Relaxed structures: Ge3Si3N8

In Ge3Si3N8, one N atom in 16 (next to 3 Ge) was replaced by C or O. All runs used one cell of 28 atoms, in which the atoms and the lattice relaxed.

C substituting for N (next to 3 Ge) in Ge3Si3N8 (P-6), 1 in 16, spin-polarized, relaxed in PBEsol (GPAW):
{"group": "P-6", "cell": {"a": 7.918, "c": 5.997}, "sites": [["C", "1e", "2/3", "1/3", 0], ["Ge", "3j", 0.3918, 0.2252, 0], ["Ge", "3k", 0.397, 0.2282, 0.5], ["N", "1f", "2/3", "1/3", 0.5], ["N", "2h", "1/3", "2/3", 0.2507], ["N", "3j", 0.0432, 0.3455, 0], ["N", "3k", 0.0385, 0.3499, 0.5], ["N", "6l", 0.3082, 0.2941, 0.252], ["Si", "6l", 0.1748, 0.4146, 0.2504]]}

O substituting for N (next to 3 Ge) in Ge3Si3N8 (P-6), 1 in 16, spin-polarized, relaxed in PBEsol (GPAW):
{"group": "P-6", "cell": {"a": 7.927, "c": 6.019}, "sites": [["Ge", "3j", 0.1048, 0.2674, 0], ["Ge", "3k", 0.1095, 0.2785, 0.5], ["N", "1a", 0, 0, 0], ["N", "2i", "2/3", "1/3", 0.2496], ["N", "3j", 0.3721, 0.356, 0], ["N", "3k", 0.377, 0.3641, 0.5], ["N", "6l", 0.0367, 0.3557, 0.2468], ["O", "1b", 0, 0, 0.5], ["Si", "6l", 0.5089, 0.4271, 0.2488]]}
